Relaxed structures: HfTiSe3Te

In HfTiSe3Te, one Te atom in 4 was replaced by Sb, I or Bi. All runs used one cell of 24 atoms, in which the atoms and the lattice relaxed.

HfTiSe3Te (P3m1), relaxed in r2SCAN+D3(BJ):
{"group": "P3m1", "cell": {"a": 3.697, "c": 12.536}, "sites": [["Hf", "1a", 0, 0, 0.985], ["Se", "1b", "1/3", "2/3", 0.3888], ["Se", "1b", "1/3", "2/3", 0.8626], ["Se", "1c", "2/3", "1/3", 0.6213], ["Te", "1c", "2/3", "1/3", 0.1372], ["Ti", "1a", 0, 0, 0.5051]]}

Sb substituting for Te in HfTiSe3Te (P3m1), 1 in 4, relaxed in r2SCAN+D3(BJ):
{"group": "P3m1", "cell": {"a": 7.337, "c": 12.593}, "sites": [["Hf", "1c", "2/3", "1/3", 0.0156], ["Hf", "3d", 0.166, 0.332, 0.0162], ["Sb", "1a", 0, 0, 0.8532], ["Se", "1a", 0, 0, 0.3786], ["Se", "1b", "1/3", "2/3", 0.1381], ["Se", "1b", "1/3", "2/3", 0.6117], ["Se", "3d", 0.3322, 0.1661, 0.6118], ["Se", "3d", 0.3341, 0.1671, 0.1389], ["Se", "3d", 0.5003, 0.0005, 0.3785], ["Te", "3d", 0.5002, 0.0005, 0.8619], ["Ti", "1c", "2/3", "1/3", 0.4971], ["Ti", "3d", 0.1671, 0.3342, 0.4945]]}

Sb substituting for Te in HfTiSe3Te (P3m1), 1 in 4, relaxed in rVV10:
{"group": "P3m1", "cell": {"a": 7.418, "c": 12.641}, "sites": [["Hf", "1c", "2/3", "1/3", 0.0159], ["Hf", "3d", 0.166, 0.3321, 0.0164], ["Sb", "1a", 0, 0, 0.8501], ["Se", "1a", 0, 0, 0.3765], ["Se", "1b", "1/3", "2/3", 0.1407], ["Se", "1b", "1/3", "2/3", 0.6136], ["Se", "3d", 0.3321, 0.1661, 0.6137], ["Se", "3d", 0.334, 0.167, 0.1414], ["Se", "3d", 0.5003, 0.0006, 0.3765], ["Te", "3d", 0.5002, 0.0004, 0.8597], ["Ti", "1c", "2/3", "1/3", 0.4967], ["Ti", "3d", 0.167, 0.334, 0.4945]]}

I substituting for Te in HfTiSe3Te (P3m1), 1 in 4, relaxed in r2SCAN+D3(BJ):
{"group": "P3m1", "cell": {"a": 7.402, "c": 12.525}, "sites": [["Hf", "1c", "2/3", "1/3", 0.014], ["Hf", "3d", 0.1702, 0.3404, 0.0159], ["I", "1a", 0, 0, 0.8611], ["Se", "1a", 0, 0, 0.3785], ["Se", "1b", "1/3", "2/3", 0.1412], ["Se", "1b", "1/3", "2/3", 0.611], ["Se", "3d", 0.3307, 0.1653, 0.1365], ["Se", "3d", 0.3336, 0.1668, 0.6112], ["Se", "3d", 0.5001, 0.0003, 0.3786], ["Te", "3d", 0.0011, 0.5005, 0.8631], ["Ti", "1c", "2/3", "1/3", 0.4944], ["Ti", "3d", 0.1666, 0.3333, 0.4946]]}

I substituting for Te in HfTiSe3Te (P3m1), 1 in 4, relaxed in rVV10:
{"group": "P3m1", "cell": {"a": 7.487, "c": 12.576}, "sites": [["Hf", "1c", "2/3", "1/3", 0.0143], ["Hf", "3d", 0.1704, 0.3408, 0.0162], ["I", "1a", 0, 0, 0.8593], ["Se", "1a", 0, 0, 0.3766], ["Se", "1b", "1/3", "2/3", 0.1437], ["Se", "1b", "1/3", "2/3", 0.6128], ["Se", "3d", 0.3308, 0.1654, 0.1386], ["Se", "3d", 0.3338, 0.1669, 0.6129], ["Se", "3d", 0.5001, 0.0001, 0.3766], ["Te", "3d", 0.001, 0.5005, 0.8608], ["Ti", "1c", "2/3", "1/3", 0.4938], ["Ti", "3d", 0.1665, 0.333, 0.4947]]}

Bi substituting for Te in HfTiSe3Te (P3m1), 1 in 4, relaxed in r2SCAN+D3(BJ):
{"group": "P3m1", "cell": {"a": 7.327, "c": 12.673}, "sites": [["Bi", "1a", 0, 0, 0.8443], ["Hf", "1c", "2/3", "1/3", 0.0168], ["Hf", "3d", 0.167, 0.334, 0.0188], ["Se", "1a", 0, 0, 0.3784], ["Se", "1b", "1/3", "2/3", 0.1404], ["Se", "1b", "1/3", "2/3", 0.6107], ["Se", "3d", 0.3332, 0.1666, 0.6103], ["Se", "3d", 0.3339, 0.1669, 0.1397], ["Se", "3d", 0.5, 0.0001, 0.3781], ["Te", "3d", 0.5002, 0.0005, 0.8639], ["Ti", "1c", "2/3", "1/3", 0.4946], ["Ti", "3d", 0.1669, 0.3339, 0.494]]}

Bi substituting for Te in HfTiSe3Te (P3m1), 1 in 4, relaxed in rVV10:
{"group": "P3m1", "cell": {"a": 7.403, "c": 12.756}, "sites": [["Bi", "1a", 0, 0, 0.8411], ["Hf", "1c", "2/3", "1/3", 0.0171], ["Hf", "3d", 0.167, 0.334, 0.0192], ["Se", "1a", 0, 0, 0.3766], ["Se", "1b", "1/3", "2/3", 0.1429], ["Se", "1b", "1/3", "2/3", 0.6124], ["Se", "3d", 0.3332, 0.1666, 0.6119], ["Se", "3d", 0.3338, 0.1669, 0.1422], ["Se", "3d", 0.5001, 0.0002, 0.3762], ["Te", "3d", 0.5002, 0.0003, 0.8619], ["Ti", "1c", "2/3", "1/3", 0.4943], ["Ti", "3d", 0.167, 0.3339, 0.4938]]}
